Crystal record: W2RuCN2 (P3m1)

W2RuCN2 was built from W2MoCN2 (P3m1; itself made from WN by substitution) by replacing Mo by Ru.

The geometry is from r2SCAN (VASP, 520 eV cutoff) under symmetry constraints. Values from PBEsol (Quantum ESPRESSO), the machine-learned potential SevenNet-l3i5 and LDA (VASP) follow a separate relaxation.

Computing times, on virtual CPUs of a shared Intel Xeon server
Method | k-points | One run
r2SCAN (VASP) | 14×14×4 | not given
r2SCAN (GPAW) | 14×14×4 | 3.1 min on 8 CPUs
PBEsol (Quantum ESPRESSO) | 14×14×4 | not given
LDA (VASP) | 14×14×4 | not given
rSCAN (VASP) | 14×14×4 | not given
SevenNet-l3i5 | n/a | under 1 s on 1 CPU
One run is the wall time to compute the 6-atom cell from scratch, at fixed geometry with those k-points, plus any analysis of its bands, orbitals and charges, which differs between methods.

A machine-learned potential finds that this structure, once disturbed, distorts and gains at least 140 meV per atom. The formation energy's elemental references include diamond-cubic C. The density of states is a broadened average over interpolated bands, and can be 20% or more from the value at the Fermi level itself.

The crystal is trigonal (P3m1). Its primitive cell in POSCAR format:
W2RuCN2
1.0
1.4356 -2.4865 0
-2.8711 0 0
0 0 -8.8108
C N Ru W
1 2 1 2
Direct
0.6667 0.3333 0.3254
0.6667 0.3333 0.0005
0.6667 0.3333 0.6985
0 0 0.4704
0 0 0.8388
0 0 0.1663

Property | Method and value
Formation energy (eV/atom) | r2SCAN gives −0.041, PBEsol gives −0.111, SevenNet-l3i5 gives 0.074, LDA gives −0.221
Volume per atom (Å³) | r2SCAN gives 10.48, PBEsol gives 10.24, SevenNet-l3i5 gives 10.57, LDA gives 10.09
Density of states at E_F (states/eV per atom) | r2SCAN gives 0.43, PBEsol gives 0.46, LDA gives 0.47

It has no band gap in r2SCAN, and the states at the Fermi level are mainly Ru d and W d.

At 0 K, SevenNet-l3i5 finds it unstable, with imaginary vibration at the zone centre (down to 70i cm⁻¹).